Crystal record: Mg2CdZnSe4 (R-3m)

Mg2CdZnSe4 was modelled from Mg2CdZnO4 (R-3m; itself made from Mg3ZnO4 by substitution) by replacing O by Se.

The geometry is from PBEsol (VASP, 520 eV cutoff) under symmetry constraints. Single-point runs followed with the hybrid r2SCAN0 (VASP). Values from the machine-learned potential MACE-MPA-0 follow a separate relaxation.

Computing times, on virtual CPUs of a shared server
Method | k-points | One run
PBEsol (VASP) | 8×8×8 | 2.4 min on 1 CPU
mBJ (VASP) | 8×8×8 | 5.9 min on 2 CPUs
r2SCAN0 (VASP) | 4×4×4 | 4.9 min on 12 CPUs
MACE-MPA-0 | n/a | under 1 s on 1 CPU
One run is the wall time to compute the 8-atom cell from scratch, at fixed geometry with those k-points, plus any analysis of its bands, orbitals and charges, which differs between methods.

A machine-learned potential finds that this structure, once disturbed, distorts and gains at least 31 meV per atom. In PBEsol, the valence edge lies off the points of symmetry and was only roughly located, which at times puts the hole mass 10% or more off.

The crystal is trigonal (R-3m). Its primitive cell in POSCAR format:
Mg2CdZnSe4
1.0
1.9307 3.3442 0
-1.9307 3.3442 0
0 -2.2294 12.6215
Se Mg Zn Cd
4 2 1 1
Direct
0.8778 0.8778 0.6334
0.6279 0.6279 0.8836
0.3721 0.3721 0.1164
0.1222 0.1222 0.3666
0.7477 0.7477 0.2431
0.2523 0.2523 0.7569
0 0 0
0.5 0.5 0.5

Property | Method and value
Band gap (eV) | PBEsol gives 0.41, r2SCAN0 gives 2.41
Formation energy (eV/atom) | PBEsol gives −0.825, MACE-MPA-0 gives −0.824
Volume per atom (Å³) | PBEsol gives 20.37, MACE-MPA-0 gives 21.19
Bulk modulus (GPa) | PBEsol gives 70, MACE-MPA-0 gives 63
Harmonic-mean electron mass (m_e) | PBEsol gives 0.220
Harmonic-mean hole mass (m_e) | PBEsol gives 0.60

In PBEsol the gap is indirect; the valence edge is mainly Se p; the conduction edge is mainly Zn s, Cd s and Mg s. With 10×10×10 k-points in place of 8×8×8, PBEsol gives a harmonic-mean hole mass of 0.67 m_e.

At 0 K, PBEsol finds no imaginary vibration at the zone centre.